Crystal record: Mg4SSe2Te (P-4m2)

The starting structure is a calculated one, made by putting other elements into a structure from the Materials Project or the Crystallography Open Database and relaxing it with the learned potential PET-OMat.

Method
The geometry is from r2SCAN (our DFT code, 500 eV cutoff) under symmetry constraints. Single-point runs followed with the hybrid HSE06 (our DFT code). Values from PBEsol (our DFT code) follow a separate relaxation.

Computing times, on virtual CPUs of a shared Intel Xeon server
Method | k-points | One run
r2SCAN (our DFT code) | 6×6×2 | 97 s on 1 CPU
PBEsol (our DFT code) | 6×6×2 | 67 s on 1 CPU
r2SCAN+rVV10 (VASP) | 6×6×2 | not given
r2SCAN0 (VASP) | 4×4×1 | not given
HSE06 (our DFT code) | 4×4×1 | 87 s on 1 CPU
One run is the wall time to compute the 8-atom cell from scratch, at fixed geometry with those k-points, plus any analysis of its bands, orbitals and charges, which differs between methods.

Spin-orbit coupling is left out of the properties listed below, though the crystal holds Te. The formation energy's elemental references include the S8 molecule.

Properties
Property | r2SCAN | HSE06 | PBEsol
Band gap (eV) | 2.58 | 2.83 | 1.88
Formation energy (eV/atom) | −1.392 | n/a | −1.149
Volume per atom (Å³) | 27.01 | n/a | 26.80
Mean static permittivity | 6.9 | n/a | 7.5
Bulk modulus (GPa) | n/a | n/a | 46
Harmonic-mean electron mass (m_e) | 0.234 | n/a | 0.198

In r2SCAN the gap is indirect; the valence edge is mainly Te p. r2SCAN0 typically makes a semiconductor's gap 0.7 eV too wide. The hybrid r2SCAN0 in the program VASP disagrees on the band gap, giving 3.78 eV.

Stability
At 0 K, r2SCAN finds no imaginary vibration at the zone centre.

Structure
data_Mg4SSe2Te
_symmetry_space_group_name_H-M 'P-4m2'
_symmetry_Int_Tables_number 115
_cell_length_a 4.269
_cell_length_b 4.269
_cell_length_c 11.852
_cell_angle_alpha 90
_cell_angle_beta 90
_cell_angle_gamma 90
loop_
_atom_site_label
_atom_site_fract_x
_atom_site_fract_y
_atom_site_fract_z
Mg1 0 0.5 0.1465
Mg2 0.5 0 0.3921
S1 0 0 0.5
Se1 0.5 0.5 0.27
Te1 0 0 0